Relaxed structures: BaMoO3

In BaMoO3, one Mo atom in 8 was replaced by Sc, Sb or Bi. All runs used one cell of 40 atoms, in which the atoms and the lattice relaxed.

BaMoO3 (P63/mmc), relaxed in r2SCAN:
{"group": "P6_3/mmc", "cell": {"a": 5.85, "c": 9.311}, "sites": [["Ba", "2a", 0, 0, 0], ["Ba", "2d", "1/3", "2/3", 0.75], ["Mo", "4f", "1/3", "2/3", 0.1178], ["O", "6g", 0, 0.5, 0], ["O", "6h", 0.173, 0.3459, 0.25]]}

BaMoO3 (P63/mmc), relaxed in PBEsol:
{"group": "P6_3/mmc", "cell": {"a": 5.794, "c": 9.28}, "sites": [["Ba", "2a", 0, 0, 0], ["Ba", "2c", "1/3", "2/3", 0.25], ["Mo", "4f", "1/3", "2/3", 0.617], ["O", "6g", 0, 0.5, 0], ["O", "6h", 0.1722, 0.3444, 0.75]]}

Sc substituting for Mo in BaMoO3 (P63/mmc), 1 in 8, relaxed in r2SCAN:
40
Lattice="5.8494 0 0 -2.9247 5.0657 0 0 0 18.846" pbc="T T T"
Mo 2.925 1.689 1.054
O 1.505 0.869 2.33
O 4.344 0.869 2.33
O 2.925 3.328 2.33
Ba 0 3.377 2.292
Mo 2.925 1.689 3.487
Ba 0 0 4.636
O 2.925 0.057 4.6
O 1.512 2.504 4.6
O 4.337 2.504 4.6
Sc 0 3.377 5.698
Ba 2.925 1.689 7.048
O 0 1.844 7.173
O -1.328 4.144 7.173
O 1.328 4.144 7.173
Mo 0 3.377 8.433
Ba 0 0 9.407
O -1.451 2.539 9.498
O 1.451 2.539 9.498
O 0 5.053 9.498
Mo 2.925 1.689 10.568
O 1.526 0.881 11.828
O 4.324 0.881 11.828
O 2.925 3.304 11.828
Ba 0 3.377 11.845
Mo 2.925 1.689 13.054
Ba 0 0 14.139
O 2.925 0.002 14.161
O 1.464 2.532 14.161
O 4.386 2.532 14.161
Mo 0 3.377 15.258
Ba 2.925 1.689 16.474
O 0 1.752 16.49
O -1.407 4.19 16.49
O 1.407 4.19 16.49
Mo 0 3.377 17.723
Ba 0 0 18.778
O 2.925 0 18.827
O -1.462 2.533 18.827
O 1.462 2.533 18.827

Sc substituting for Mo in BaMoO3 (P63/mmc), 1 in 8, relaxed in PBEsol:
40
Lattice="5.7954 0 0 -2.8977 5.0189 0 0 0 18.7834" pbc="T T T"
Mo 2.898 1.673 1.049
O 1.484 0.857 2.312
O 4.311 0.857 2.312
Ba 0 3.346 2.29
O 2.898 3.305 2.312
Mo 2.898 1.673 3.49
Ba 0 0 4.577
O 2.898 0.051 4.593
O 1.493 2.484 4.593
O 4.302 2.484 4.593
Sc 0 3.346 5.691
Ba 2.898 1.673 7.021
O 0 1.81 7.157
O -1.33 4.114 7.157
O 1.33 4.114 7.157
Mo 0 3.346 8.405
Ba 0 0 9.341
O -1.441 2.514 9.468
O 1.441 2.514 9.468
O 0 5.01 9.468
Mo 2.898 1.673 10.526
O 1.509 0.871 11.792
O 4.287 0.871 11.792
Ba 0 3.346 11.796
O 2.898 3.277 11.792
Mo 2.898 1.673 13.025
Ba 0 0 14.085
O 2.898 0.002 14.116
O 1.45 2.509 14.116
O 4.345 2.509 14.116
Mo 0 3.346 15.199
O 0 1.731 16.438
Ba 2.898 1.673 16.425
O -1.399 4.154 16.438
O 1.399 4.154 16.438
Mo 0 3.346 17.674
Ba 0 0 18.717
O -1.448 2.51 18.766
O 1.448 2.51 18.766
O 0 5.018 18.766

Sb substituting for Mo in BaMoO3 (P63/mmc), 1 in 8, relaxed in r2SCAN:
40
Lattice="5.8558 0 0 -2.9279 5.0713 0 0 0 18.9073" pbc="T T T"
Mo 2.928 1.69 1.037
Ba 0 3.381 2.249
O 1.488 0.859 2.367
O 4.368 0.859 2.367
O 2.928 3.353 2.367
Mo 2.928 1.69 3.418
Ba 0 0 4.563
O -1.442 2.548 4.665
O 1.442 2.548 4.665
O 0 5.046 4.665
Sb 0 3.381 5.741
Ba 2.928 1.69 7.084
O 0 1.864 7.057
O -1.314 4.139 7.057
O 1.314 4.139 7.057
Mo 0 3.381 8.536
O -1.455 2.541 9.519
O 1.455 2.541 9.519
O 0 5.061 9.519
Ba 0 0 9.726
Mo 2.928 1.69 10.59
O 1.522 0.879 11.868
O 4.333 0.879 11.868
O 2.928 3.313 11.868
Ba 0 3.381 11.931
Mo 2.928 1.69 13.103
Ba 0 0 14.226
O 2.928 0.003 14.208
O 1.467 2.534 14.208
O 4.389 2.534 14.208
Mo 0 3.381 15.307
Ba 2.928 1.69 16.519
O 0 1.753 16.546
O -1.41 4.195 16.546
O 1.41 4.195 16.546
Mo 0 3.381 17.777
Ba 0 0 18.788
O -1.462 2.537 18.892
O 1.462 2.537 18.892
O 0 5.069 18.892

Sb substituting for Mo in BaMoO3 (P63/mmc), 1 in 8, relaxed in PBEsol:
40
Lattice="5.8041 0 0 -2.9021 5.0265 0 0 0 18.869" pbc="T T T"
Mo 2.902 1.676 1.03
Ba 0 3.351 2.231
O 1.472 0.85 2.342
O 4.332 0.85 2.342
O 2.902 3.327 2.342
Mo 2.902 1.676 3.423
Ba 0 0 4.486
O -1.446 2.516 4.646
O 1.446 2.516 4.646
O 0 5.02 4.646
Sb 0 3.351 5.735
Ba 2.902 1.676 7.083
O 0 1.834 7.066
O -1.314 4.109 7.066
O 1.314 4.109 7.066
Mo 0 3.351 8.517
O -1.446 2.516 9.506
O 1.446 2.516 9.506
O 0 5.02 9.506
Ba 0 0 9.747
Mo 2.902 1.676 10.563
O 1.508 0.871 11.849
O 4.296 0.871 11.849
O 2.902 3.285 11.849
Ba 0 3.351 11.906
Mo 2.902 1.676 13.095
Ba 0 0 14.218
O 2.902 0.003 14.183
O 1.454 2.512 14.183
O 4.35 2.512 14.183
Mo 0 3.351 15.268
O 0 1.73 16.51
Ba 2.902 1.676 16.493
O -1.404 4.162 16.51
O 1.404 4.162 16.51
Mo 0 3.351 17.746
Ba 0 0 18.725
O -1.449 2.514 18.849
O 1.449 2.514 18.849
O 0 5.024 18.849

Bi substituting for Mo in BaMoO3 (P63/mmc), 1 in 8, relaxed in r2SCAN:
40
Lattice="5.868 0.0001 0.0005 -2.9339 5.0817 -0.0003 0.0015 -0.0001 19.5189" pbc="T T T"
Mo 2.932 1.696 0.932
O 1.503 0.872 2.163
O 4.367 0.878 2.16
O 2.917 3.345 2.163
Ba 0.001 3.388 2.168
Mo 2.935 1.694 3.394
Ba 5.867 0.001 4.167
O 2.953 0.068 4.418
O 1.524 2.489 4.438
O 4.334 2.522 4.42
Bi 0.001 3.387 5.955
Ba 2.931 1.696 7.675
O -0.003 1.843 7.762
O -1.341 4.164 7.764
O 1.338 4.162 7.761
Mo -0.003 3.391 8.956
Ba 5.865 0.003 10.01
O 2.933 0.001 10.059
O -1.469 2.546 10.058
O 1.463 2.544 10.06
Mo 2.932 1.696 11.14
O 1.529 0.886 12.389
O 4.335 0.887 12.389
O 2.931 3.316 12.39
Ba -0.002 3.39 12.396
Mo 2.932 1.696 13.616
O 2.932 0.004 14.716
Ba 5.866 0.003 14.698
O 1.466 2.543 14.717
O 4.399 2.543 14.716
Mo -0.002 3.39 15.808
Ba 2.932 1.696 17.029
O -0.002 1.763 17.039
O -1.409 4.204 17.041
O 1.408 4.203 17.039
Mo -0.001 3.389 18.272
Ba 5.867 0.002 19.301
O 2.937 0.003 19.368
O 1.465 2.537 19.366
O 4.397 2.545 19.369
